Relaxed structures: HgTe

In HgTe, every Hg atom was replaced by Mg or Cd. Each began in the structure of HgTe, and the atoms and the lattice relaxed within its symmetry.

CdTe (F-43m), held on the lattice of HgTe, relaxed in r2SCAN (VASP):
{"group": "F-43m", "cell": {"a": 6.578}, "sites": [["Cd", "4a", 0, 0, 0], ["Te", "4c", 0.25, 0.25, 0.25]]}

CdTe (F-43m), held on the lattice of HgTe, relaxed in BLYP (SIESTA):
{"group": "F-43m", "cell": {"a": 6.796}, "sites": [["Cd", "4a", 0, 0, 0], ["Te", "4c", 0.25, 0.25, 0.25]]}
